Relaxed structures: Hf2N2Se

Films of Hf2N2Se were cut with (010) or (100) faces. Each has the bulk's composition, and bare surfaces. Indices refer to the conventional cell of the ordered crystal (Immm). The in-plane lattice was held at the bulk's, and all atoms relaxed.

The (010) surface of Hf2N2Se (Immm), 12.3 Å film, relaxed in HSE06:
30
Lattice="3.5762 0 0 0 11.906 0 0 0 23.2708" pbc="T T F"
Se 0 5.953 6.085
N 0 2.801 6.528
N 0 9.105 6.528
Hf 1.788 3.829 6.61
Hf 1.788 8.077 6.61
Se 1.788 0 8.514
Hf 0 2.125 8.495
Hf 0 9.782 8.495
N 1.788 3.317 8.556
N 1.788 8.589 8.556
N 0 2.694 10.599
Hf 1.788 3.842 10.635
Se 0 5.953 10.592
Hf 1.788 8.064 10.635
N 0 9.212 10.599
Hf 0 2.111 12.636
Hf 0 9.795 12.636
Se 1.788 0 12.679
N 1.788 3.259 12.672
N 1.788 8.647 12.672
N 0 2.636 14.715
N 0 9.27 14.715
Hf 1.788 3.828 14.775
Se 0 5.953 14.757
Hf 1.788 8.078 14.775
Hf 0 2.124 16.661
N 1.788 3.152 16.743
N 1.788 8.754 16.743
Hf 0 9.782 16.661
Se 1.788 0 17.186

The (010) surface of Hf2N2Se (Immm), 12.3 Å film, relaxed in PBEsol:
30
Lattice="3.5516 0 0 0 11.7817 0 0 0 23.2708" pbc="T T F"
Se 0 5.891 6.109
N 0 2.749 6.528
N 0 9.033 6.528
Hf 1.776 3.789 6.613
Hf 1.776 7.993 6.613
Hf 0 2.101 8.505
Hf 0 9.681 8.505
Se 1.776 0 8.571
N 1.776 3.303 8.56
N 1.776 8.478 8.56
N 0 2.651 10.599
Hf 1.776 3.806 10.637
Se 0 5.891 10.629
Hf 1.776 7.976 10.637
N 0 9.13 10.599
Se 1.776 0 12.642
Hf 0 2.085 12.634
Hf 0 9.697 12.634
N 1.776 3.239 12.672
N 1.776 8.542 12.672
N 0 2.587 14.711
Se 0 5.891 14.699
N 0 9.194 14.711
Hf 1.776 3.79 14.766
Hf 1.776 7.991 14.766
Hf 0 2.102 16.658
N 1.776 3.142 16.743
N 1.776 8.639 16.743
Hf 0 9.68 16.658
Se 1.776 0 17.162

The (010) surface of Hf2N2Se (Immm), 12.3 Å film, relaxed in r2SCAN:
30
Lattice="3.5735 0 0 0 11.8798 0 0 0 23.2708" pbc="T T F"
Se 0 5.94 6.112
N 0 2.781 6.522
N 0 9.099 6.522
Hf 1.787 3.817 6.606
Hf 1.787 8.063 6.606
Se 1.787 0 8.538
Hf 0 2.116 8.495
Hf 0 9.764 8.495
N 1.787 3.317 8.553
N 1.787 8.563 8.553
N 0 2.683 10.598
Hf 1.787 3.836 10.635
Se 0 5.94 10.606
Hf 1.787 8.044 10.635
N 0 9.197 10.598
Hf 0 2.104 12.636
Hf 0 9.776 12.636
Se 1.787 0 12.665
N 1.787 3.257 12.672
N 1.787 8.622 12.672
N 0 2.623 14.717
Se 0 5.94 14.733
N 0 9.257 14.717
Hf 1.787 3.824 14.776
Hf 1.787 8.056 14.776
Hf 0 2.123 16.665
N 1.787 3.159 16.749
N 1.787 8.721 16.749
Hf 0 9.757 16.665
Se 1.787 0 17.158

The (100) surface of Hf2N2Se (Immm), 12.4 Å film, relaxed in HSE06:
35
Lattice="11.906 0 0 0 4.1128 0 0 0 23.6546" pbc="T T F"
Se 0 0 6.498
N 3.368 0 6.462
N 8.538 0 6.462
Hf 3.784 2.056 6.654
Hf 8.122 2.056 6.654
Hf 2.017 0 8.125
Hf 9.889 0 8.125
Se 5.953 2.056 8.116
N 2.662 2.056 8.247
N 9.244 2.056 8.247
N 3.243 0 10.044
N 8.663 0 10.044
Se 0 0 10.062
Hf 3.783 2.056 10.081
Hf 8.124 2.056 10.081
Hf 2.073 0 11.827
Hf 9.833 0 11.827
N 2.66 2.056 11.827
Se 5.953 2.056 11.827
N 9.246 2.056 11.827
Se 0 0 13.593
N 3.243 0 13.61
N 8.663 0 13.61
Hf 3.783 2.056 13.574
Hf 8.124 2.056 13.574
N 2.662 2.056 15.408
N 9.244 2.056 15.408
Hf 2.017 0 15.53
Hf 9.889 0 15.53
Se 5.953 2.056 15.538
Hf 3.784 2.056 17
Hf 8.122 2.056 17
Se 0 0 17.156
N 3.368 0 17.192
N 8.538 0 17.192

The (100) surface of Hf2N2Se (Immm), 12.4 Å film, relaxed in PBEsol:
35
Lattice="11.7817 0 0 0 4.1083 0 0 0 23.6546" pbc="T T F"
Se 0 0 6.524
N 3.346 0 6.495
N 8.436 0 6.495
Hf 3.759 2.054 6.692
Hf 8.022 2.054 6.692
Hf 2.001 0 8.153
Hf 9.781 0 8.153
Se 5.891 2.054 8.175
N 2.623 2.054 8.273
N 9.159 2.054 8.273
Se 0 0 10.065
N 3.225 0 10.054
N 8.557 0 10.054
Hf 3.75 2.054 10.094
Hf 8.032 2.054 10.094
Hf 2.052 0 11.827
Hf 9.73 0 11.827
N 2.614 2.054 11.827
Se 5.891 2.054 11.827
N 9.167 2.054 11.827
Se 0 0 13.589
N 3.225 0 13.601
N 8.557 0 13.601
Hf 3.75 2.054 13.561
Hf 8.032 2.054 13.561
N 2.623 2.054 15.382
N 9.159 2.054 15.382
Hf 2.001 0 15.501
Hf 9.781 0 15.501
Se 5.891 2.054 15.48
Hf 3.759 2.054 16.963
Hf 8.022 2.054 16.963
Se 0 0 17.13
N 3.346 0 17.159
N 8.436 0 17.159

The (100) surface of Hf2N2Se (Immm), 12.4 Å film, relaxed in r2SCAN:
35
Lattice="11.8798 0 0 0 4.1172 0 0 0 23.6546" pbc="T T F"
Se 0 0 6.498
N 3.367 0 6.467
N 8.513 0 6.467
Hf 3.784 2.059 6.662
Hf 8.096 2.059 6.662
Hf 2.012 0 8.125
Hf 9.868 0 8.125
Se 5.94 2.059 8.13
N 2.65 2.059 8.249
N 9.23 2.059 8.249
N 3.244 0 10.046
N 8.636 0 10.046
Se 0 0 10.059
Hf 3.777 2.059 10.084
Hf 8.103 2.059 10.084
Hf 2.068 0 11.827
Hf 9.811 0 11.827
N 2.646 2.059 11.827
Se 5.94 2.059 11.827
N 9.234 2.059 11.827
Se 0 0 13.595
N 3.244 0 13.609
N 8.636 0 13.609
Hf 3.777 2.059 13.571
Hf 8.103 2.059 13.571
N 2.65 2.059 15.405
N 9.23 2.059 15.405
Hf 2.012 0 15.53
Hf 9.868 0 15.53
Se 5.94 2.059 15.524
Hf 3.784 2.059 16.992
Hf 8.096 2.059 16.992
Se 0 0 17.157
N 3.367 0 17.188
N 8.513 0 17.188
